Crystal record: InGaSb2N4 (R3m)

This crystal was modelled from InGaAl2N4 (R3m; itself made from AlN by substitution) by replacing Al by Sb.

We optimised the atoms and lattice with plane-wave PBE in VASP, keeping the symmetry. For comparison we relaxed it with the machine-learned potential PET-OMAD-S.

Computing times, on virtual CPUs of a shared server
Method | k-points | One run
PBE (VASP) | 14×14×14 | 3.4 min on 6 CPUs
r2SCAN+rVV10 (VASP) | 14×14×14 | 6.2 min on 12 CPUs
PET-OMAD-S | n/a | under 1 s on 1 CPU
One run is the wall time to compute the 8-atom cell from scratch, at fixed geometry with those k-points, plus any analysis of its bands, orbitals and charges, which differs between methods.

A machine-learned potential finds that this structure, once disturbed, distorts and gains at least 219 meV per atom. The density of states is a broadened average over interpolated bands, and can be 20% or more from the value at the Fermi level itself.

The crystal is trigonal (R3m). Its primitive cell in extended XYZ format, in Å:
8
Lattice="3.7835 0 0 1.8917 3.2766 0 0 -2.1844 10.4437" pbc="T T T"
N 3.783 0 10.013
N 1.892 -1.092 7.094
N 1.892 1.092 4.611
N 3.783 0 2.148
Sb 1.892 1.092 10.378
Sb 1.892 1.092 2.5
Ga 3.783 2.184 5.15
In 3.783 0 7.714

Formation energy (eV/atom): PBE gives 0.472, PET-OMAD-S gives 0.403
Volume per atom (Å³): PBE gives 16.18, PET-OMAD-S gives 15.32
Bulk modulus (GPa): PET-OMAD-S gives 91
Density of states at E_F (states/eV per atom): PBE gives 0.18

It has no band gap in PBE.

At 0 K, PET-OMAD-S finds it unstable, with imaginary vibration in a supercell of 32 atoms (down to 246i cm⁻¹). In PBE it is unstable against its elements.